Relaxed structures: NbPS

Films of NbPS with (001) faces were cut to different thicknesses. Each has the bulk's composition, and bare surfaces. The in-plane lattice was held at the bulk's, and all atoms relaxed.

NbPS (Immm), relaxed in PBE (VASP):
{"group": "Immm", "cell": {"a": 3.458, "b": 4.724, "c": 11.987}, "sites": [["Nb", "4j", 0, 0.5, 0.1238], ["P", "4h", 0, 0.2622, 0.5], ["S", "4i", 0, 0, 0.2129]]}

The (001) surface of NbPS (Immm), 6.0 Å film, relaxed in PBE (VASP):
6
Lattice="4.7241 0 0 0 3.4576 0 0 0 18.105" pbc="T T F"
S 2.362 1.729 6.648
Nb 0 1.729 7.634
P 1.245 0 9.053
P 3.479 0 9.053
Nb 0 1.729 10.471
S 2.362 1.729 11.457

The (001) surface of NbPS (Immm), 12.0 Å film, relaxed in PBE (VASP):
12
Lattice="4.7241 0 0 0 3.4576 0 0 0 24.0988" pbc="T T F"
S 2.362 1.729 6.665
Nb 0 1.729 7.654
P 1.227 0 9.056
P 3.497 0 9.056
Nb 0 1.729 10.59
S 2.362 1.729 11.607
S 0 0 12.491
Nb 2.362 0 13.508
P 1.135 1.729 15.043
P 3.589 1.729 15.043
Nb 2.362 0 16.444
S 0 0 17.434

The (001) surface of NbPS (Immm), 18.0 Å film, relaxed in PBE (VASP):
18
Lattice="4.7241 0 0 0 3.4576 0 0 0 30.0925" pbc="T T F"
S 2.362 1.729 6.664
Nb 0 1.729 7.648
P 1.228 0 9.055
P 3.496 0 9.055
Nb 0 1.729 10.59
S 2.362 1.729 11.609
S 0 0 12.492
Nb 2.362 0 13.556
P 1.125 1.729 15.046
P 3.599 1.729 15.046
Nb 2.362 0 16.537
S 0 0 17.601
S 2.362 1.729 18.483
Nb 0 1.729 19.503
P 1.228 0 21.037
P 3.496 0 21.037
Nb 0 1.729 22.444
S 2.362 1.729 23.428
